Relaxed structures: IrPS3Se

In IrPS3Se, one Se atom in 6 was replaced by As, Sb or Bi. All runs used one cell of 36 atoms, in which the atoms and the lattice relaxed.

IrPS3Se (P-1), relaxed in r2SCAN+D3(BJ):
{"group": "P-1", "cell": {"a": 5.87, "b": 6.817, "c": 6.817, "alpha": 65.66, "beta": 87.02, "gamma": 86.99}, "sites": [["Ir", "2i", 0, 0.2427, 0.7573], ["P", "2i", 0.1426, 0.207, 0.2071], ["S", "2i", 0.164, 0.8872, 0.8874], ["S", "2i", 0.2762, 0.9074, 0.3803], ["S", "2i", 0.2764, 0.3798, 0.9077], ["Se", "2i", 0.2073, 0.4006, 0.4007]]}

IrPS3Se (P-1), relaxed in rVV10:
{"group": "P-1", "cell": {"a": 5.823, "b": 6.959, "c": 6.959, "alpha": 65.29, "beta": 87.67, "gamma": 87.65}, "sites": [["Ir", "2i", 0, 0.2425, 0.7575], ["P", "2i", 0.1423, 0.209, 0.2091], ["S", "2i", 0.17, 0.8894, 0.8896], ["S", "2i", 0.2792, 0.9101, 0.3827], ["S", "2i", 0.2795, 0.3822, 0.9104], ["Se", "2i", 0.2156, 0.4034, 0.4034]]}

IrPS3Se (P-1), relaxed in HSE06+D3(BJ):
{"group": "P-1", "cell": {"a": 5.695, "b": 6.732, "c": 6.732, "alpha": 66.09, "beta": 86.51, "gamma": 86.5}, "sites": [["Ir", "2i", 0, 0.2428, 0.7571], ["P", "2i", 0.145, 0.2063, 0.2063], ["S", "2i", 0.1686, 0.8849, 0.8849], ["S", "2i", 0.2836, 0.9062, 0.3801], ["S", "2i", 0.2837, 0.38, 0.9063], ["Se", "2i", 0.2111, 0.3996, 0.3996]]}

As substituting for Se in IrPS3Se (P-1), 1 in 6, relaxed in r2SCAN+D3(BJ):
36
Lattice="-5.3135 3.7005 -5.8538 6.1928 3.7036 -5.6814 0.4366 -7.3986 -5.7644" pbc="T T T"
S 2.629 -1.737 -13.075
S 2.625 1.743 -13.096
S -0.368 0.002 -12.489
P 3.339 0.009 -12.277
Ir 0.851 -1.796 -11.497
Ir 0.848 1.804 -11.515
Ir 0.887 5.606 -11.539
P 4.184 -3.684 -10.69
P -1.586 0.004 -10.719
S -3.612 -3.742 -10.623
S 2.047 0.011 -10.531
Se 1.919 -3.686 -10.286
Se 1.923 3.699 -10.307
S -0.885 5.69 -9.952
S 4.857 -1.922 -9.93
S -0.936 -1.747 -9.913
S -0.932 1.752 -9.925
S 2.244 -5.687 -7.379
S 2.242 -1.702 -7.377
S -3.525 1.927 -7.439
S 2.225 1.784 -7.332
Se -0.615 3.695 -6.964
As -0.564 -3.696 -6.944
Se 5.134 0.012 -6.897
S -0.757 0.022 -6.768
S 4.996 3.689 -6.693
P -2.865 3.676 -6.637
P 2.892 0.029 -6.546
Ir 0.432 -5.601 -5.839
Ir 0.435 -1.784 -5.829
Ir 0.45 1.802 -5.744
P -2.02 -0.014 -5.013
S 1.702 0.036 -4.764
Se 1.471 -3.698 -4.594
S -1.358 -1.79 -4.269
S -1.311 1.691 -4.147

As substituting for Se in IrPS3Se (P-1), 1 in 6, relaxed in rVV10:
36
Lattice="-5.4524 3.7559 -5.8469 6.3128 3.757 -5.6381 0.4293 -7.5184 -5.7462" pbc="T T T"
S 2.647 1.756 -13.058
S 2.66 -1.772 -13.031
S -0.404 -0.004 -12.474
P 3.395 0.002 -12.219
Ir 0.833 -1.831 -11.452
Ir 0.828 1.824 -11.468
Ir 0.87 5.69 -11.487
P -1.671 -0.004 -10.687
S -3.736 -3.814 -10.562
P 4.23 -3.749 -10.646
S 2.047 0.004 -10.459
Se 1.898 -3.75 -10.196
Se 1.904 3.746 -10.215
S 4.927 -1.966 -9.86
S -1.005 -1.785 -9.868
S -0.994 1.765 -9.87
S -0.954 5.774 -9.901
S 2.285 -5.778 -7.359
S 2.279 -1.729 -7.355
S -3.617 1.958 -7.435
S 2.263 1.81 -7.311
As -0.569 -3.756 -6.986
Se -0.629 3.751 -6.982
Se 5.248 0.009 -6.897
S -0.774 0.016 -6.779
S 5.111 3.746 -6.68
P -2.939 3.732 -6.614
P 2.949 0.028 -6.51
Ir 0.425 -5.693 -5.817
Ir 0.424 -1.812 -5.803
Ir 0.442 1.824 -5.719
P -2.1 -0.018 -5.011
S 1.715 0.037 -4.708
Se 1.465 -3.759 -4.528
S -1.413 -1.817 -4.244
S -1.372 1.712 -4.125

Sb substituting for Se in IrPS3Se (P-1), 1 in 6, relaxed in r2SCAN+D3(BJ):
36
Lattice="-5.4151 3.7266 -5.9112 6.1854 3.732 -5.6159 0.3791 -7.4168 -5.7359" pbc="T T T"
S 2.443 1.774 -13.086
S 2.443 -1.738 -13.041
S -0.518 0.024 -12.455
P 3.156 0.028 -12.286
Ir 0.701 1.839 -11.484
Ir 0.792 5.639 -11.495
Ir 0.7 -1.781 -11.44
P -1.749 0.047 -10.699
S -3.735 -3.781 -10.59
P 4.099 -3.659 -10.642
S 1.905 0.042 -10.513
Se 1.813 3.713 -10.273
Se 1.801 -3.656 -10.212
S 4.769 -1.874 -9.925
S -1.112 -1.713 -9.887
S -1.09 1.791 -9.902
S -1.008 5.773 -9.944
S -3.584 1.907 -7.432
S 2.266 -5.755 -7.303
S 2.259 -1.629 -7.329
S 2.214 1.853 -7.254
Sb -0.56 -3.707 -7.191
Se -0.676 3.702 -6.926
Se 5.125 0.047 -6.812
S -0.756 0.059 -6.773
P -2.927 3.655 -6.621
S 5.052 3.693 -6.631
P 2.885 0.095 -6.474
Ir 0.417 -5.654 -5.816
Ir 0.42 -1.722 -5.82
Ir 0.411 1.833 -5.694
P -2.11 -0.031 -5.07
S 1.676 0.083 -4.701
Se 1.404 -3.688 -4.594
S -1.444 -1.828 -4.37
S -1.378 1.647 -4.136

Sb substituting for Se in IrPS3Se (P-1), 1 in 6, relaxed in rVV10:
36
Lattice="-5.5916 3.7774 -5.9171 6.2897 3.7789 -5.5349 0.3472 -7.5319 -5.7099" pbc="T T T"
S 2.411 1.774 -13.013
S 2.434 -1.779 -12.948
S -0.606 0.016 -12.423
P 3.167 0.017 -12.181
Ir 0.626 -1.817 -11.367
Ir 0.625 1.855 -11.41
Ir 0.726 5.709 -11.423
P -1.898 0.042 -10.659
P 4.099 -3.73 -10.58
S -3.921 -3.854 -10.535
S 1.841 0.033 -10.402
Se 1.736 3.75 -10.153
Se 1.714 -3.721 -10.086
S -1.138 5.841 -9.889
S 4.809 -1.934 -9.813
S -1.248 -1.746 -9.829
S -1.228 1.813 -9.842
S -3.698 1.927 -7.431
S 2.295 -5.842 -7.264
S 2.285 -1.656 -7.276
Sb -0.589 -3.766 -7.219
S 2.247 1.882 -7.195
Se -0.712 3.756 -6.937
Se 5.226 0.04 -6.78
S -0.779 0.052 -6.789
P -3.025 3.702 -6.603
S 5.168 3.74 -6.594
P 2.927 0.093 -6.399
Ir 0.389 -5.746 -5.793
Ir 0.383 -1.755 -5.788
Ir 0.375 1.852 -5.66
P -2.229 -0.035 -5.095
S 1.645 0.08 -4.623
Se 1.371 -3.749 -4.514
S -1.537 -1.85 -4.354
S -1.485 1.668 -4.132

Sb substituting for Se in IrPS3Se (P-1), 1 in 6, relaxed in HSE06+D3(BJ):
36
Lattice="-5.3246 3.7018 -5.7028 6.1133 3.7062 -5.4473 0.3892 -7.3585 -5.543" pbc="T T T"
S 2.449 1.771 -12.697
S 2.451 -1.727 -12.649
S -0.491 0.026 -12.071
P 3.141 0.034 -11.89
Ir 0.721 -1.765 -11.06
Ir 0.722 1.831 -11.105
Ir 0.812 5.599 -11.121
P 4.068 -3.623 -10.292
P -1.697 0.049 -10.332
S -3.646 -3.733 -10.203
S 1.922 0.047 -10.134
Se 1.825 3.694 -9.917
Se 1.814 -3.626 -9.849
S 4.71 -1.841 -9.58
S -0.972 5.732 -9.579
S -1.077 -1.708 -9.52
S -1.053 1.787 -9.534
S -3.51 1.891 -7.219
S 2.257 -5.696 -7.101
S 2.253 -1.63 -7.119
S 2.206 1.842 -7.058
Sb -0.535 -3.679 -6.973
Se -0.647 3.679 -6.731
Se 5.069 0.045 -6.629
S -0.751 0.059 -6.569
S 4.977 3.665 -6.458
P -2.866 3.633 -6.414
P 2.863 0.094 -6.274
Ir 0.433 -5.617 -5.613
Ir 0.436 -1.705 -5.617
Ir 0.42 1.827 -5.509
P -2.064 -0.03 -4.878
S 1.674 0.08 -4.517
Se 1.397 -3.661 -4.416
S -1.421 -1.82 -4.179
S -1.361 1.667 -3.967

Bi substituting for Se in IrPS3Se (P-1), 1 in 6, relaxed in r2SCAN+D3(BJ):
36
Lattice="-5.3963 3.7522 -5.9213 6.2284 3.7563 -5.6888 0.4097 -7.4109 -5.7404" pbc="T T T"
S 2.458 1.804 -13.178
S 2.46 -1.714 -13.115
S -0.479 0.06 -12.504
P 3.19 0.058 -12.388
Ir 0.857 5.679 -11.561
Ir 0.747 -1.745 -11.49
Ir 0.75 1.881 -11.549
P 4.179 -3.619 -10.71
P -1.7 0.098 -10.742
S -3.656 -3.774 -10.584
S 1.97 0.085 -10.594
Se 1.874 -3.613 -10.262
Se 1.88 3.747 -10.348
S 4.848 -1.828 -10.013
S -0.946 5.831 -10.01
S -1.057 -1.653 -9.925
S -1.031 1.839 -9.947
Bi -0.494 -3.71 -7.35
S -3.566 1.921 -7.433
S 2.308 -5.761 -7.304
S 2.282 -1.599 -7.346
S 2.24 1.886 -7.292
Se 5.161 0.071 -6.868
Se -0.66 3.717 -6.941
S -0.723 0.081 -6.784
S 5.115 3.712 -6.684
P -2.908 3.668 -6.621
P 2.928 0.133 -6.521
Ir 0.46 -5.65 -5.814
Ir 0.463 -1.672 -5.8
Ir 0.452 1.855 -5.711
P -2.092 -0.026 -5.095
S 1.728 0.115 -4.735
Se 1.437 -3.665 -4.615
S -1.412 -1.834 -4.418
S -1.315 1.627 -4.135

Bi substituting for Se in IrPS3Se (P-1), 1 in 6, relaxed in rVV10:
36
Lattice="-5.6291 3.796 -5.9556 6.2939 3.7959 -5.5392 0.3314 -7.5288 -5.7062" pbc="T T T"
S 2.367 -1.759 -12.978
S 2.353 1.803 -13.041
S -0.658 0.042 -12.449
P 3.114 0.038 -12.221
Ir 0.574 -1.792 -11.388
Ir 0.577 1.885 -11.436
Ir 0.699 5.734 -11.45
P -1.956 0.079 -10.687
P 4.084 -3.701 -10.609
S -3.952 -3.859 -10.542
S 1.798 0.061 -10.435
Se 1.697 3.77 -10.177
Se 1.682 -3.689 -10.103
S 4.784 -1.896 -9.855
S -1.306 -1.707 -9.857
S -1.28 1.846 -9.869
S -1.18 5.89 -9.936
Bi -0.564 -3.766 -7.359
S -3.72 1.924 -7.444
S 2.282 -1.631 -7.258
S 2.307 -5.855 -7.235
S 2.244 1.909 -7.196
Se -0.736 3.764 -6.951
S -0.775 0.065 -6.797
Se 5.23 0.057 -6.778
P -3.049 3.702 -6.615
S 5.209 3.75 -6.597
P 2.933 0.124 -6.398
Ir 0.393 -5.753 -5.777
Ir 0.381 -1.715 -5.757
Ir 0.366 1.868 -5.665
P -2.266 -0.034 -5.135
S 1.641 0.112 -4.621
Se 1.35 -3.735 -4.509
S -1.561 -1.851 -4.393
S -1.503 1.658 -4.148

Bi substituting for Se in IrPS3Se (P-1), 1 in 6, relaxed in HSE06+D3(BJ):
36
Lattice="-5.3372 3.7162 -5.7303 6.1217 3.7187 -5.4712 0.388 -7.3665 -5.5565" pbc="T T T"
S 2.415 1.783 -12.752
S 2.417 -1.72 -12.702
S -0.51 0.042 -12.112
P 3.119 0.043 -11.953
Ir 0.811 5.616 -11.159
Ir 0.702 -1.753 -11.104
Ir 0.705 1.849 -11.149
P -1.718 0.076 -10.372
P 4.078 -3.614 -10.326
S -3.643 -3.748 -10.226
S 1.912 0.061 -10.188
Se 1.821 3.704 -9.96
Se 1.815 -3.61 -9.893
S 4.72 -1.83 -9.621
S -1.096 -1.679 -9.564
S -1.068 1.809 -9.57
S -0.978 5.762 -9.622
S -3.519 1.891 -7.236
S 2.267 -5.719 -7.101
Bi -0.495 -3.689 -7.112
S 2.257 -1.612 -7.122
S 2.211 1.861 -7.079
Se -0.654 3.687 -6.751
S -0.738 0.067 -6.584
Se 5.076 0.056 -6.646
S 5.002 3.673 -6.469
P -2.871 3.632 -6.429
P 2.871 0.117 -6.292
Ir 0.447 -5.642 -5.605
Ir 0.447 -1.677 -5.605
Ir 0.423 1.84 -5.528
P -2.076 -0.037 -4.912
S 1.687 0.105 -4.53
Se 1.392 -3.657 -4.43
S -1.425 -1.825 -4.214
S -1.361 1.655 -3.995
